Relaxed structures: Rh5Al

Films of Rh5Al were cut with (010) or (100) faces. Each has the bulk's composition, and bare surfaces. The in-plane lattice was held at the bulk's, and all atoms relaxed.

The (010) surface of Rh5Al (Cmmm), 11.4 Å film, relaxed in r2SCAN:
12
Lattice="3.789 0 0 0 3.7907 0 0 0 22.5315" pbc="T T F"
Rh 0 0 6.604
Rh 1.895 1.895 6.582
Al 1.895 0 8.405
Rh 0 1.895 8.41
Rh 0 0 10.31
Rh 1.895 1.895 10.301
Rh 1.895 0 12.231
Rh 0 1.895 12.222
Rh 0 0 14.122
Al 1.895 1.895 14.126
Rh 1.895 0 15.949
Rh 0 1.895 15.927

The (010) surface of Rh5Al (Cmmm), 11.4 Å film, relaxed in PBEsol:
12
Lattice="3.7685 0 0 0 3.7738 0 0 0 22.5315" pbc="T T F"
Rh 0 0 6.608
Rh 1.884 1.887 6.587
Al 1.884 0 8.409
Rh 0 1.887 8.419
Rh 0 0 10.318
Rh 1.884 1.887 10.314
Rh 1.884 0 12.218
Rh 0 1.887 12.213
Rh 0 0 14.113
Al 1.884 1.887 14.122
Rh 1.884 0 15.945
Rh 0 1.887 15.924

The (100) surface of Rh5Al (Cmmm), 11.3 Å film, relaxed in r2SCAN:
36
Lattice="11.4442 0 0 0 3.789 0 0 0 22.4338" pbc="T T F"
Rh 1.874 0 6.504
Rh 9.57 0 6.504
Rh 5.722 0 6.568
Al 0 1.895 6.619
Rh 3.885 1.895 6.568
Rh 7.559 1.895 6.568
Rh 1.91 1.895 8.339
Rh 9.534 1.895 8.339
Rh 0 0 8.419
Rh 3.815 0 8.359
Rh 7.629 0 8.359
Al 5.722 1.895 8.423
Rh 1.908 0 10.268
Rh 5.722 0 10.253
Rh 9.536 0 10.268
Al 0 1.895 10.294
Rh 3.806 1.895 10.272
Rh 7.639 1.895 10.272
Al 5.722 1.895 12.14
Rh 0 0 12.181
Rh 3.814 0 12.166
Rh 7.63 0 12.166
Rh 1.917 1.895 12.162
Rh 9.528 1.895 12.162
Rh 5.722 0 14.015
Al 0 1.895 14.011
Rh 1.907 0 14.074
Rh 9.537 0 14.074
Rh 3.812 1.895 14.095
Rh 7.632 1.895 14.095
Al 5.722 1.895 15.815
Rh 0 0 15.866
Rh 3.848 0 15.93
Rh 7.596 0 15.93
Rh 1.837 1.895 15.866
Rh 9.607 1.895 15.866

The (100) surface of Rh5Al (Cmmm), 11.3 Å film, relaxed in PBEsol:
36
Lattice="11.4099 0 0 0 3.7685 0 0 0 22.4338" pbc="T T F"
Rh 1.889 0 6.529
Rh 9.521 0 6.529
Rh 5.705 0 6.584
Al 0 1.884 6.619
Rh 3.871 1.884 6.589
Rh 7.539 1.884 6.589
Rh 0 0 8.421
Rh 3.8 0 8.376
Rh 7.61 0 8.376
Rh 1.916 1.884 8.352
Al 5.705 1.884 8.437
Rh 9.494 1.884 8.352
Rh 1.908 0 10.271
Rh 5.705 0 10.262
Rh 9.502 0 10.271
Al 0 1.884 10.289
Rh 3.785 1.884 10.277
Rh 7.625 1.884 10.277
Al 5.705 1.884 12.145
Rh 0 0 12.172
Rh 3.797 0 12.162
Rh 7.613 0 12.162
Rh 1.92 1.884 12.156
Rh 9.49 1.884 12.156
Rh 5.705 0 14.013
Al 0 1.884 13.997
Rh 1.905 0 14.058
Rh 9.505 0 14.058
Rh 3.789 1.884 14.082
Rh 7.621 1.884 14.082
Rh 0 0 15.85
Rh 1.834 1.884 15.845
Al 5.705 1.884 15.815
Rh 9.576 1.884 15.845
Rh 3.816 0 15.905
Rh 7.594 0 15.905
